Relaxed structures: V3CrO8

In V3CrO8, every V atom was replaced by Nb or Ta. Each began in the structure of V3CrO8, and the atoms and the lattice relaxed within its symmetry.

V3CrO8 (Immm), spin-polarized, unstable to distortion according to a learned potential, relaxed in PBE (VASP):
{"group": "Immm", "cell": {"a": 5.717, "b": 6.445, "c": 6.475}, "sites": [["Cr", "2a", 0, 0, 0], ["O", "4i", 0, 0, 0.299], ["O", "4j", 0, 0.5, 0.1941], ["O", "8n", 0.2413, 0.3012, 0.5], ["V", "2b", 0, 0.5, 0.5], ["V", "4f", 0.244, 0, 0.5]]}

Ta3CrO8 (Immm), held on the lattice of V3CrO8, spin-polarized, relaxed in PBE (VASP):
{"group": "Immm", "cell": {"a": 5.717, "b": 6.445, "c": 6.475}, "sites": [["Cr", "2a", 0, 0, 0], ["O", "4i", 0, 0, 0.281], ["O", "4j", 0, 0.5, 0.2055], ["O", "8n", 0.2409, 0.2018, 0], ["Ta", "2b", 0, 0.5, 0.5], ["Ta", "4f", 0.2346, 0, 0.5]]}
